Relaxed structures: ScAlAs2

In ScAlAs2, one Al atom in 7 was replaced by Zn, Ge or Sn. All runs used one cell of 28 atoms, in which the atoms and the lattice relaxed.

Zn substituting for Al in ScAlAs2 (R-3m), 1 in 7, relaxed in PBE (VASP):
{"group": "R-3", "cell": {"a": 10.111, "c": 18.743}, "sites": [["Al", "18f", 0.0478, 0.2378, 0.6672], ["As", "6c", 0, 0, 0.254], ["As", "18f", 0.0497, 0.2468, 0.9217], ["As", "18f", 0.0501, 0.2381, 0.4113], ["Sc", "3b", 0, 0, 0.5], ["Sc", "18f", 0.049, 0.2363, 0.1626], ["Zn", "3a", 0, 0, 0]]}

Ge substituting for Al in ScAlAs2 (R-3m), 1 in 7, relaxed in PBE (VASP):
{"group": "R-3", "cell": {"a": 10.097, "c": 18.967}, "sites": [["Al", "18f", 0.0482, 0.2388, 0.667], ["As", "6c", 0, 0, 0.2554], ["As", "18f", 0.049, 0.2375, 0.411], ["As", "18f", 0.051, 0.2476, 0.9198], ["Ge", "3a", 0, 0, 0], ["Sc", "3b", 0, 0, 0.5], ["Sc", "18f", 0.052, 0.237, 0.1638]]}

Sn substituting for Al in ScAlAs2 (R-3m), 1 in 7, relaxed in PBE (VASP):
{"group": "R-3", "cell": {"a": 10.136, "c": 19.086}, "sites": [["Al", "18f", 0.0452, 0.2357, 0.6671], ["As", "6c", 0, 0, 0.2543], ["As", "18f", 0.0477, 0.2366, 0.4109], ["As", "18f", 0.0548, 0.2567, 0.9186], ["Sc", "3b", 0, 0, 0.5], ["Sc", "18f", 0.0571, 0.2381, 0.1627], ["Sn", "3a", 0, 0, 0]]}
